Relaxed structures: Y3NO3

In Y3NO3, one N atom in 4 was replaced by C, P or As. All runs used one cell of 28 atoms, in which the atoms and the lattice relaxed.

C substituting for N in Y3NO3 (R-3m), 1 in 4, spin-polarized, relaxed in r2SCAN (VASP):
28
Lattice="3.3988 5.8869 0 3.3988 -5.8869 0 0 -3.9246 -11.1009" pbc="T T T"
O 3.399 -7.668 -9.775
O 1.857 -4.997 -9.775
O 4.941 -4.997 -9.775
N 3.399 -1.962 -9.837
Y 3.399 1.962 -9.162
Y 3.399 -5.887 -8.31
Y 3.399 -1.962 -7.654
O 3.399 -4.089 -6.88
O 1.557 -0.899 -6.88
O 5.241 -0.899 -6.88
C 3.399 1.962 -6.881
Y 3.399 -7.834 -5.519
Y 1.712 -4.913 -5.519
Y 5.085 -4.913 -5.519
N 3.399 -5.887 -4.27
O 1.561 -3.023 -4.168
O 5.236 -3.023 -4.168
O 3.399 0.159 -4.168
Y 3.399 -1.962 -3.431
Y 3.399 1.962 -2.768
Y 3.399 -5.887 -2.087
O 1.831 1.057 -1.35
O 4.967 1.057 -1.35
O 3.399 3.773 -1.35
N 3.399 -1.962 -1.268
Y 1.703 -2.942 -0.004
Y 5.095 -2.942 -0.004
Y 3.399 -0.004 -0.004

C substituting for N in Y3NO3 (R-3m), 1 in 4, spin-polarized, relaxed in PBEsol (Quantum ESPRESSO):
28
Lattice="3.3751 5.8459 0 3.3751 -5.8459 0 0 -3.8973 -11.0248" pbc="T T T"
N 3.375 -1.949 -9.771
O 3.375 -7.616 -9.706
O 1.842 -4.961 -9.706
O 4.908 -4.961 -9.706
Y 3.375 1.949 -9.097
Y 3.375 -5.846 -8.255
Y 3.375 -1.949 -7.597
O 3.375 -4.059 -6.835
O 1.547 -0.893 -6.835
O 5.203 -0.893 -6.835
C 3.375 1.949 -6.824
Y 3.375 -7.781 -5.485
Y 1.699 -4.878 -5.485
Y 5.051 -4.878 -5.485
N 3.375 -5.846 -4.241
O 1.552 -3.001 -4.142
O 5.198 -3.001 -4.142
O 3.375 0.156 -4.142
Y 3.375 -1.949 -3.413
Y 3.375 1.949 -2.752
Y 3.375 -5.846 -2.066
N 3.375 -1.949 -1.257
O 1.818 1.05 -1.341
O 4.932 1.05 -1.341
O 3.375 3.747 -1.341
Y 1.69 -2.921 -0.004
Y 5.06 -2.921 -0.004
Y 3.375 -0.003 -0.004

P substituting for N in Y3NO3 (R-3m), 1 in 4, relaxed in r2SCAN (VASP):
28
Lattice="3.4164 5.9173 0 3.4164 -5.9173 0 0 -3.9449 -11.2519" pbc="T T T"
O 3.416 -7.667 -9.98
O 1.901 -5.042 -9.98
O 4.932 -5.042 -9.98
N 3.416 -1.972 -9.96
Y 3.416 1.972 -9.71
Y 3.416 -5.917 -8.38
Y 3.416 -1.972 -7.742
P 3.416 1.972 -7.233
O 3.416 -4.138 -6.89
O 1.541 -0.89 -6.89
O 5.292 -0.89 -6.89
Y 3.416 -7.823 -5.505
Y 1.766 -4.965 -5.505
Y 5.067 -4.965 -5.505
N 3.416 -5.917 -4.26
O 1.552 -3.049 -4.179
O 5.281 -3.049 -4.179
O 3.416 0.181 -4.179
Y 3.416 -1.972 -3.46
Y 3.416 1.972 -2.77
Y 3.416 -5.917 -2.105
N 3.416 -1.972 -1.312
O 1.826 1.054 -1.342
O 5.006 1.054 -1.342
O 3.416 3.808 -1.342
Y 1.718 -2.953 -0.009
Y 5.114 -2.953 -0.009
Y 3.416 -0.012 -0.009

P substituting for N in Y3NO3 (R-3m), 1 in 4, relaxed in PBEsol (Quantum ESPRESSO):
28
Lattice="3.391 5.8734 0 3.391 -5.8734 0 0 -3.9156 -11.1797" pbc="T T T"
O 3.391 -7.608 -9.911
O 1.888 -5.006 -9.911
O 4.894 -5.006 -9.911
N 3.391 -1.958 -9.899
Y 3.391 1.958 -9.661
Y 3.391 -5.873 -8.325
Y 3.391 -1.958 -7.689
P 3.391 1.958 -7.193
O 3.391 -4.104 -6.847
O 1.532 -0.885 -6.847
O 5.25 -0.885 -6.847
Y 3.391 -7.766 -5.468
Y 1.752 -4.927 -5.468
Y 5.03 -4.927 -5.468
N 3.391 -5.873 -4.236
O 1.541 -3.026 -4.153
O 5.241 -3.026 -4.153
O 3.391 0.178 -4.153
Y 3.391 -1.958 -3.441
Y 3.391 1.958 -2.75
Y 3.391 -5.873 -2.088
N 3.391 -1.958 -1.3
O 1.812 1.046 -1.335
O 4.97 1.046 -1.335
O 3.391 3.781 -1.335
Y 1.705 -2.931 -0.008
Y 5.077 -2.931 -0.008
Y 3.391 -0.011 -0.008

As substituting for N in Y3NO3 (R-3m), 1 in 4, relaxed in r2SCAN (VASP):
28
Lattice="3.4191 5.9221 0 3.4191 -5.9221 0 0 -3.9481 -11.2904" pbc="T T T"
O 3.419 -7.668 -10.03
O 1.907 -5.049 -10.03
O 4.931 -5.049 -10.03
N 3.419 -1.974 -9.995
Y 3.419 1.974 -9.833
Y 3.419 -5.922 -8.399
Y 3.419 -1.974 -7.77
As 3.419 1.974 -7.31
O 3.419 -4.147 -6.896
O 1.537 -0.888 -6.896
O 5.301 -0.888 -6.896
Y 3.419 -7.822 -5.505
Y 1.773 -4.972 -5.505
Y 5.065 -4.972 -5.505
N 3.419 -5.922 -4.265
O 1.55 -3.053 -4.181
O 5.289 -3.053 -4.181
O 3.419 0.185 -4.181
Y 3.419 -1.974 -3.466
Y 3.419 1.974 -2.771
Y 3.419 -5.922 -2.112
N 3.419 -1.974 -1.321
O 1.823 1.053 -1.341
O 5.015 1.053 -1.341
O 3.419 3.817 -1.341
Y 1.721 -2.954 -0.009
Y 5.117 -2.954 -0.009
Y 3.419 -0.014 -0.009

As substituting for N in Y3NO3 (R-3m), 1 in 4, relaxed in PBEsol (Quantum ESPRESSO):
28
Lattice="3.3935 5.8777 0 3.3935 -5.8777 0 0 -3.9185 -11.2193" pbc="T T T"
O 3.394 -7.608 -9.961
O 1.895 -5.012 -9.961
O 4.892 -5.012 -9.961
N 3.394 -1.959 -9.934
Y 3.394 1.959 -9.791
Y 3.394 -5.878 -8.345
Y 3.394 -1.959 -7.717
As 3.394 1.959 -7.274
O 3.394 -4.112 -6.853
O 1.529 -0.883 -6.853
O 5.258 -0.883 -6.853
Y 3.394 -7.765 -5.468
Y 1.759 -4.934 -5.468
Y 5.028 -4.934 -5.468
N 3.394 -5.878 -4.241
O 1.539 -3.03 -4.155
O 5.248 -3.03 -4.155
O 3.394 0.182 -4.155
Y 3.394 -1.959 -3.447
Y 3.394 1.959 -2.751
Y 3.394 -5.878 -2.096
N 3.394 -1.959 -1.309
O 1.809 1.044 -1.334
O 4.978 1.044 -1.334
O 3.394 3.789 -1.334
Y 1.708 -2.932 -0.007
Y 5.079 -2.932 -0.007
Y 3.394 -0.013 -0.007
